Relaxed structures: V2AlO4

One point defect at a time was put into V2AlO4: V vacancy; Al-on-V antisite. The perfect cell has 28 atoms. Its lattice was held, and the atoms relaxed.

A neutral V vacancy in V2AlO4 (I41/amd), 28-atom cell, spin-polarized, relaxed in PBE:
{"group": "P2/m", "cell": {"a": 5.843, "b": 5.842, "c": 8.318, "beta": 90.0}, "sites": [["Al", "2m", 0.242, 0, 0.8831], ["Al", "2n", 0.2547, 0.5, 0.6256], ["O", "2m", 0.0062, 0, 0.2518], ["O", "2m", 0.4943, 0, 0.7539], ["O", "2n", 0.0009, 0.5, 0.7489], ["O", "2n", 0.4817, 0.5, 0.2661], ["O", "4o", 0.2314, 0.2479, 0.0065], ["O", "4o", 0.2479, 0.2468, 0.5001], ["V", "1b", 0, 0.5, 0], ["V", "1c", 0, 0, 0.5], ["V", "1g", 0.5, 0, 0.5], ["V", "4o", 0.2566, 0.2524, 0.2438]]}

A neutral Al-on-V antisite in V2AlO4 (I41/amd), 28-atom cell, spin-polarized, relaxed in PBE:
{"group": "P2/m", "cell": {"a": 5.843, "b": 5.842, "c": 8.318, "beta": 90.0}, "sites": [["Al", "1e", 0.5, 0.5, 0], ["Al", "2m", 0.2606, 0, 0.8841], ["Al", "2n", 0.2564, 0.5, 0.634], ["O", "2m", 0.0128, 0, 0.7578], ["O", "2m", 0.4994, 0, 0.2482], ["O", "2n", 0.003, 0.5, 0.2519], ["O", "2n", 0.4912, 0.5, 0.2355], ["O", "4o", 0.2533, 0.252, 0.5086], ["O", "4o", 0.2671, 0.2601, 0.0024], ["V", "1b", 0, 0.5, 0], ["V", "1c", 0, 0, 0.5], ["V", "1g", 0.5, 0, 0.5], ["V", "4o", 0.2423, 0.2367, 0.2587]]}
